Crystal record: HfV3C4 (Pmm2)

HfV3C4 was built from TiSi3C4 (Pmm2; itself made from SiC by substitution) by replacing Si by V, then replacing Ti by Hf.

Structure relaxed by r2SCAN in our DFT code. Relaxed separately: the hybrid HSE06 (our DFT code) and PBEsol (our DFT code).

Computing times, on virtual CPUs of a shared AMD EPYC server
Method | k-points | One run
r2SCAN (our DFT code) | 11×6×8 | 90 s on 1 CPU
r2SCAN (VASP) | 11×6×8 | not given
PBEsol (our DFT code) | 11×6×8 | 50 s on 1 CPU
v2-sregTM (VASP) | 11×6×8 | not given
r2SCAN+rVV10 (VASP) | 11×6×8 | not given
HSE06 (our DFT code) | 9×5×7 | 76 s on 4 CPUs
One run is the wall time to compute the 8-atom cell from scratch, at fixed geometry with those k-points, plus any analysis of its bands, orbitals and charges, which differs between methods.

The formation energy's elemental references include diamond-cubic C. HSE06 tends to make a metal's bands too wide and its moments too large, so a GGA is often nearer to measurement. The density of states is a broadened average over interpolated bands, and can be 20% or more from the value at the Fermi level itself.

data_HfV3C4
_symmetry_space_group_name_H-M 'Pmm2'
_symmetry_Int_Tables_number 25
_cell_length_a 3.277
_cell_length_b 6.57
_cell_length_c 4.573
_cell_angle_alpha 90
_cell_angle_beta 90
_cell_angle_gamma 90
loop_
_atom_site_label
_atom_site_fract_x
_atom_site_fract_y
_atom_site_fract_z
C1 0 0.272 0.9828
C2 0.5 0.5 0.4833
C3 0.5 0 0.5565
V1 0.5 0.2629 0.7485
V2 0 0.5 0.2452
Hf1 0 0 0.2522

At 0 K, r2SCAN finds no imaginary vibration at the zone centre.

Property | Method and value
Formation energy (eV/atom) | r2SCAN gives −0.142, HSE06 gives −0.070, PBEsol gives 0.043
Volume per atom (Å³) | r2SCAN gives 12.31, HSE06 gives 12.11, PBEsol gives 12.08
Bulk modulus (GPa) | PBEsol gives 205
Density of states at E_F (states/eV per atom) | r2SCAN gives 0.50, HSE06 gives 0.34, PBEsol gives 0.55
Shear modulus (GPa) | PBEsol gives 62
Debye temperature from elasticity (K) | PBEsol gives 450

It has no band gap in r2SCAN, and the states at the Fermi level are mainly V d. It has none in HSE06 either. The machine-learned potential PET-OMat-S disagrees on the shear modulus, giving 42 GPa. The tight-binding model GFN1-xTB has no result, as it relaxes the crystal to another structure.